Relaxed structures: Ga2NP

Hydrostatic pressure was applied to Ga2NP. The atoms and the lattice relaxed at each pressure.

Ga2NP (R3m), at 3 GPa, relaxed in PBE (VASP):
{"group": "R3m", "cell": {"a": 3.524, "c": 17.528}, "sites": [["Ga", "3a", 0, 0, 0.5126], ["Ga", "3a", 0, 0, 0.9895], ["N", "3a", 0, 0, 0.6245], ["P", "3a", 0, 0, 0.1234]]}

Ga2NP (R3m), at 6 GPa, relaxed in PBE (VASP):
{"group": "R3m", "cell": {"a": 3.492, "c": 17.409}, "sites": [["Ga", "3a", 0, 0, 0.0106], ["Ga", "3a", 0, 0, 0.4873], ["N", "3a", 0, 0, 0.3752], ["P", "3a", 0, 0, 0.877]]}

Ga2NP (R3m), at 9 GPa, relaxed in PBE (VASP):
{"group": "R3m", "cell": {"a": 3.463, "c": 17.304}, "sites": [["Ga", "3a", 0, 0, 0.5129], ["Ga", "3a", 0, 0, 0.9893], ["N", "3a", 0, 0, 0.6251], ["P", "3a", 0, 0, 0.1227]]}

Ga2NP (R3m), at 12 GPa, relaxed in PBE (VASP):
{"group": "R3m", "cell": {"a": 3.436, "c": 17.21}, "sites": [["Ga", "3a", 0, 0, 0.5131], ["Ga", "3a", 0, 0, 0.9892], ["N", "3a", 0, 0, 0.6253], ["P", "3a", 0, 0, 0.1224]]}
